Relaxed structures: FeN2

In FeN2, a fraction x of the N atoms was replaced by S. Every composition used one cell of 6 atoms with 4 of these sites, and the atoms and the lattice relaxed.

FeN2 (Pnnm), spin-polarized, relaxed in PBEsol:
{"group": "Pnnm", "cell": {"a": 3.823, "b": 4.565, "c": 2.528}, "sites": [["Fe", "2a", 0, 0, 0], ["N", "4g", 0.1305, 0.4041, 0]]}

FeN2 (Pnnm), spin-polarized, relaxed in r2SCAN (doubtful):
{"group": "Pnnm", "cell": {"a": 3.75, "b": 4.654, "c": 2.763}, "sites": [["Fe", "2a", 0, 0, 0], ["N", "4g", 0.1408, 0.4133, 0]]}

Fe2SN3 (Pm), spin-polarized, unstable to distortion according to a learned potential, relaxed in HSE06 (doubtful):
{"group": "Pm", "cell": {"a": 3.929, "b": 2.876, "c": 4.908, "beta": 90.82}, "sites": [["Fe", "1a", 0.0106, 0, 0.984], ["Fe", "1b", 0.4731, 0.5, 0.5196], ["N", "1a", 0.1694, 0, 0.6122], ["N", "1b", 0.3663, 0.5, 0.0739], ["N", "1b", 0.6302, 0.5, 0.9114], ["S", "1a", 0.8503, 0, 0.399]]}

FeSN (Pmn21), spin-polarized, unstable to distortion according to a learned potential, relaxed in r2SCAN:
{"group": "Pmn2_1", "cell": {"a": 2.974, "b": 4.101, "c": 5.054}, "sites": [["Fe", "2a", 0, 0.7232, 0.996], ["N", "2a", 0, 0.5823, 0.6068], ["S", "2a", 0, 0.8988, 0.3972]]}

FeSN (Pmn21), spin-polarized, unstable to distortion according to a learned potential, relaxed in HSE03:
{"group": "Pmn2_1", "cell": {"a": 3.047, "b": 4.051, "c": 5.058}, "sites": [["Fe", "2a", 0, 0.7187, 0.9967], ["N", "2a", 0, 0.5776, 0.6028], ["S", "2a", 0, 0.9023, 0.4005]]}

FeSN (Pmn21), spin-polarized, unstable to distortion according to a learned potential, relaxed in HSE06:
{"group": "Pmn2_1", "cell": {"a": 3.048, "b": 4.046, "c": 5.055}, "sites": [["Fe", "2a", 0, 0.7187, 0.9967], ["N", "2a", 0, 0.5773, 0.6027], ["S", "2a", 0, 0.9026, 0.4006]]}

Fe2S3N (Pm), spin-polarized, relaxed in HSE06:
{"group": "Pm", "cell": {"a": 4.238, "b": 3.268, "c": 5.253, "beta": 91.02}, "sites": [["Fe", "1a", 0.9725, 0, 0.9893], ["Fe", "1b", 0.5068, 0.5, 0.512], ["N", "1b", 0.6705, 0.5, 0.8994], ["S", "1a", 0.1977, 0, 0.6184], ["S", "1a", 0.8066, 0, 0.387], ["S", "1b", 0.346, 0.5, 0.094]]}

FeS2 (Pnnm), relaxed in PBEsol:
{"group": "Pnnm", "cell": {"a": 4.367, "b": 5.333, "c": 3.344}, "sites": [["Fe", "2a", 0, 0, 0], ["S", "4g", 0.2071, 0.3744, 0]]}

FeS2 (Pnnm), relaxed in HSE03:
{"group": "Pnnm", "cell": {"a": 4.417, "b": 5.419, "c": 3.401}, "sites": [["Fe", "2a", 0, 0, 0], ["S", "4g", 0.1933, 0.383, 0]]}

FeS2 (Pnnm), relaxed in HSE06:
{"group": "Pnnm", "cell": {"a": 4.415, "b": 5.418, "c": 3.401}, "sites": [["Fe", "2a", 0, 0, 0], ["S", "4g", 0.193, 0.3832, 0]]}
